Relaxed structures: Ga7AlAs8

One point defect at a time was put into Ga7AlAs8: Ga vacancy (site 1 of 5); Ga vacancy (site 4 of 5); As vacancy (site 2 of 6). The perfect cell has 32 atoms. Its lattice was held, and the atoms relaxed.

Ga7AlAs8 (Cm), relaxed in PBE (GPAW):
{"group": "Cm", "cell": {"a": 14.119, "b": 8.151, "c": 7.058, "beta": 109.49}, "sites": [["Al", "2a", 0.5, 0.5, 0.9999], ["As", "2a", 0.0622, 0, 0.3732], ["As", "2a", 0.0625, 0.5, 0.3751], ["As", "2a", 0.3125, 0, 0.8749], ["As", "2a", 0.3134, 0.5, 0.8758], ["As", "4b", 0.0622, 0.2489, 0.8756], ["As", "4b", 0.3125, 0.25, 0.3751], ["Ga", "2a", 0.0001, 0.5, 0.9997], ["Ga", "2a", 0.2498, 0, 0.4997], ["Ga", "2a", 0.25, 0.5, 0.5003], ["Ga", "4b", 0.0001, 0.2499, 0.5002], ["Ga", "4b", 0.2499, 0.2502, 0.9998]]}

A neutral Ga vacancy (site 1 of 5) in Ga7AlAs8 (Cm), 32-atom cell, relaxed in PBE (GPAW):
31
Lattice="0 -8.1511 0 -7.0597 -4.0755 0.0007 -2.352 -4.0755 -13.3082" pbc="T T T"
Ga -5.916 -10.129 -13.251
Al -9.356 -8.151 -13.254
Ga -2.355 -8.151 -13.28
Ga -5.916 -6.173 -13.251
As -7.049 -12.227 -12.466
As -3.531 -10.205 -12.471
As -3.531 -6.097 -12.471
As -7.07 -8.151 -12.247
Ga -7.092 -12.227 -9.957
Ga -3.515 -10.159 -9.959
Ga -3.515 -6.143 -9.959
As -8.165 -14.39 -9.225
As -4.706 -12.227 -9.161
As -8.165 -10.063 -9.225
As -4.848 -8.151 -9.22
Ga -8.228 -14.275 -6.733
Al -4.705 -12.227 -6.674
Ga -8.228 -10.178 -6.733
Ga -4.713 -8.151 -6.73
As -2.348 -8.151 -5.851
As -5.878 -10.192 -5.839
As -5.878 -6.11 -5.839
As -2.356 -4.076 -5.841
Ga -5.885 -10.189 -3.333
Ga -2.348 -8.151 -3.326
Ga -5.885 -6.114 -3.333
Ga -2.35 -4.076 -3.334
As -7.047 -12.227 -2.461
As -3.534 -10.197 -2.476
As -7.059 -8.151 -2.484
As -3.534 -6.105 -2.476

A neutral Ga vacancy (site 4 of 5) in Ga7AlAs8 (Cm), 32-atom cell, relaxed in PBE (GPAW):
31
Lattice="0 -8.1511 0 -7.0597 -4.0755 0.0007 -2.352 -4.0755 -13.3082" pbc="T T T"
Ga -5.879 -10.187 -13.281
Ga -2.385 -8.093 -13.255
Al -2.38 -4.127 -13.252
Ga -5.809 -6.115 -13.248
As -7.063 -12.235 -12.468
As -3.513 -10.195 -12.473
As -7.07 -8.142 -12.471
As -3.519 -6.107 -12.245
Ga -7.037 -12.195 -9.959
Ga -3.567 -10.189 -9.962
Ga -7.038 -8.181 -9.96
As -8.236 -14.263 -9.178
As -4.639 -12.34 -9.211
As -8.381 -10.188 -9.224
As -4.634 -8.027 -9.218
Ga -8.236 -14.264 -6.679
Al -4.704 -12.234 -6.725
Ga -8.245 -10.187 -6.731
Ga -4.708 -8.147 -6.728
As -5.882 -10.199 -5.85
As -2.358 -8.148 -5.836
As -5.876 -6.106 -5.841
As -2.365 -4.078 -5.843
Ga -5.884 -10.194 -3.326
Ga -2.351 -8.151 -3.33
Ga -5.883 -6.113 -3.335
Ga -2.352 -4.077 -3.336
As -7.065 -12.239 -2.46
As -3.52 -10.191 -2.474
As -7.063 -8.146 -2.477
As -3.53 -6.114 -2.487

A neutral As vacancy (site 2 of 6) in Ga7AlAs8 (Cm), 32-atom cell, relaxed in PBE (GPAW):
31
Lattice="0 -8.1511 0 -7.0597 -4.0755 0.0007 -2.352 -4.0755 -13.3082" pbc="T T T"
Ga -5.893 -10.16 -13.294
Al -9.345 -8.151 -13.284
Ga -5.893 -6.142 -13.294
As -7.038 -12.227 -12.472
As -3.514 -10.195 -12.488
As -3.514 -6.107 -12.488
As -7.016 -8.151 -12.326
Ga -7.094 -12.227 -9.98
Ga -3.434 -10.303 -9.998
Ga -3.434 -5.999 -9.998
Ga -6.746 -8.151 -9.713
As -8.193 -14.286 -9.108
As -4.736 -12.227 -9.103
As -8.193 -10.168 -9.108
Ga -4.863 -8.151 -7.029
Al -4.733 -12.227 -6.607
Ga -1.23 -10.134 -6.613
Ga -1.23 -6.169 -6.613
As -5.909 -10.177 -5.876
As -2.534 -8.151 -5.885
As -5.909 -6.125 -5.876
As -2.375 -4.076 -5.83
Ga -5.891 -10.178 -3.358
Ga -2.397 -8.151 -3.353
Ga -5.891 -6.124 -3.358
Ga -2.371 -4.076 -3.337
As -7.072 -12.227 -2.514
As -3.547 -10.194 -2.491
As -7.072 -8.151 -2.502
As -3.547 -6.108 -2.491
Ga -7.032 -8.151 0
